Relaxed structures: CdGeI4

A uniaxial stress strained CdGeI4 along [010]. Positive strain is tensile. Indices refer to the conventional cell of the ordered crystal (Pm). The atoms and the rest of the lattice relaxed, so that the only stress is the imposed one.

CdGeI4 (Pm), -0.75% uniaxial strain along [010], relaxed in PBE+D3(BJ) (VASP):
{"group": "Pm", "cell": {"a": 7.311, "b": 4.204, "c": 20.639, "beta": 90.01}, "sites": [["Cd", "1a", 0.3328, 0, 0.4168], ["Cd", "1a", 0.3338, 0, 0.7499], ["Cd", "1b", 0.4997, 0.5, 0.0833], ["Ge", "1a", 0.0001, 0, 0.0833], ["Ge", "1b", 0.8325, 0.5, 0.4169], ["Ge", "1b", 0.8337, 0.5, 0.7497], ["I", "1a", 0.3335, 0, 0.9983], ["I", "1a", 0.6669, 0, 0.1682], ["I", "1a", 0.6672, 0, 0.5024], ["I", "1a", 0.6687, 0, 0.8353], ["I", "1a", 0.998, 0, 0.3316], ["I", "1a", 0.9995, 0, 0.6642], ["I", "1b", 0.1658, 0.5, 0.1689], ["I", "1b", 0.1661, 0.5, 0.5017], ["I", "1b", 0.1674, 0.5, 0.8348], ["I", "1b", 0.4994, 0.5, 0.3318], ["I", "1b", 0.5005, 0.5, 0.6649], ["I", "1b", 0.8345, 0.5, 0.998]]}

CdGeI4 (Pm), -1.5% uniaxial strain along [010], relaxed in PBE+D3(BJ) (VASP):
{"group": "Pm", "cell": {"a": 7.327, "b": 4.172, "c": 20.682, "beta": 90.09}, "sites": [["Cd", "1a", 0.333, 0, 0.4168], ["Cd", "1a", 0.333, 0, 0.7499], ["Cd", "1b", 0.5004, 0.5, 0.0833], ["Ge", "1a", 0.0009, 0, 0.0833], ["Ge", "1b", 0.8326, 0.5, 0.4169], ["Ge", "1b", 0.8328, 0.5, 0.7497], ["I", "1a", 0.333, 0, 0.9983], ["I", "1a", 0.6669, 0, 0.5025], ["I", "1a", 0.6672, 0, 0.8354], ["I", "1a", 0.669, 0, 0.1682], ["I", "1a", 0.9986, 0, 0.3314], ["I", "1a", 0.9991, 0, 0.6642], ["I", "1b", 0.1657, 0.5, 0.8348], ["I", "1b", 0.1658, 0.5, 0.5017], ["I", "1b", 0.1678, 0.5, 0.169], ["I", "1b", 0.5001, 0.5, 0.6649], ["I", "1b", 0.5002, 0.5, 0.3318], ["I", "1b", 0.8341, 0.5, 0.9979]]}

CdGeI4 (Pm), -2.25% uniaxial strain along [010], relaxed in PBE+D3(BJ) (VASP):
{"group": "Pm", "cell": {"a": 7.341, "b": 4.14, "c": 20.725, "beta": 90.17}, "sites": [["Cd", "1a", 0.3323, 0, 0.7499], ["Cd", "1a", 0.3331, 0, 0.4168], ["Cd", "1b", 0.501, 0.5, 0.0833], ["Ge", "1a", 0.0016, 0, 0.0833], ["Ge", "1b", 0.832, 0.5, 0.7498], ["Ge", "1b", 0.8327, 0.5, 0.4168], ["I", "1a", 0.3324, 0, 0.9982], ["I", "1a", 0.6657, 0, 0.8356], ["I", "1a", 0.6664, 0, 0.5026], ["I", "1a", 0.6711, 0, 0.1682], ["I", "1a", 0.9988, 0, 0.6641], ["I", "1a", 0.9993, 0, 0.3312], ["I", "1b", 0.1641, 0.5, 0.8348], ["I", "1b", 0.1653, 0.5, 0.5017], ["I", "1b", 0.1698, 0.5, 0.1692], ["I", "1b", 0.4999, 0.5, 0.6649], ["I", "1b", 0.5009, 0.5, 0.3317], ["I", "1b", 0.8337, 0.5, 0.9978]]}

CdGeI4 (Pm), -2.25% uniaxial strain along [010], other dimensions held, relaxed in PBE+D3(BJ) (VASP):
{"group": "Pm", "cell": {"a": 7.296, "b": 4.14, "c": 20.594, "beta": 90.08}, "sites": [["Cd", "1a", 0.333, 0, 0.2501], ["Cd", "1a", 0.3331, 0, 0.5833], ["Cd", "1b", 0.5004, 0.5, 0.9167], ["Ge", "1a", 0.001, 0, 0.9167], ["Ge", "1b", 0.8326, 0.5, 0.2503], ["Ge", "1b", 0.8327, 0.5, 0.5831], ["I", "1a", 0.333, 0, 0.0025], ["I", "1a", 0.6661, 0, 0.1638], ["I", "1a", 0.6662, 0, 0.4967], ["I", "1a", 0.6691, 0, 0.831], ["I", "1a", 0.9995, 0, 0.6693], ["I", "1a", 0.9997, 0, 0.3366], ["I", "1b", 0.1642, 0.5, 0.1645], ["I", "1b", 0.1648, 0.5, 0.4976], ["I", "1b", 0.1677, 0.5, 0.8302], ["I", "1b", 0.501, 0.5, 0.3358], ["I", "1b", 0.5014, 0.5, 0.669], ["I", "1b", 0.8345, 0.5, 0.0028]]}
